Relaxed structures: Al3V3C4O4

The amount of F in Al3V3C4O4 was varied, by putting it in place of one O atom (next to 3 V) in cells of 28 and 14 atoms. In each cell the atoms and the lattice relaxed.

F substituting for O (next to 3 V) in Al3V3C4O4 (Pm), 12.5% F, spin-polarized, relaxed in PBE:
28
Lattice="0 -6.5681 0 -3.9363 0 6.4344 -4.2442 3.2841 -6.6144" pbc="T T T"
Al -5.48 -3.284 -3.983
Al -5.477 0 -3.981
C -2.806 -3.284 -3.791
C -2.845 0 -3.814
C -3.809 -3.284 -2.8
C -3.821 0 -2.782
C -6.698 -3.284 -2.363
C -6.72 0 -2.371
V -2.042 0 -1.984
V -2.06 -3.284 -1.908
O -1.183 -4.93 -1.692
O -1.183 -1.638 -1.692
V -5.134 -3.284 -1.332
V -5.162 0 -1.332
C -5.215 -1.639 -0.201
C -5.215 1.639 -0.201
O -2.67 -3.284 -0.035
F -2.425 0 0.172
V -3.359 -4.872 0.584
V -3.359 -1.696 0.584
Al -5.949 -1.632 1.69
Al -5.949 1.632 1.69
O -1.423 -4.92 1.881
O -1.423 -1.649 1.881
O -4.206 -4.95 2.272
O -4.206 -1.618 2.272
Al -3.418 -4.932 3.924
Al -3.418 -1.636 3.924

F substituting for O (next to 3 V) in Al3V3C4O4 (Pm), 25% F, spin-polarized, relaxed in PBE:
14
Lattice="0 -3.2843 0 3.8601 0 -6.4576 4.2816 0 6.7112" pbc="T T T"
Al 2.583 0 -3.763
C 5.277 0 -3.688
C 4.278 0 -2.679
C 1.395 0 -2.127
V 6.007 0 -1.819
O 6.838 -1.642 -1.491
V 3.029 0 -1.149
C 3.052 -1.642 -0.015
F 5.893 0 0.362
V 4.886 -1.642 0.883
Al 2.25 -1.642 1.863
O 6.67 -1.642 2.192
O 3.974 -1.642 2.526
Al 4.722 -1.642 4.223
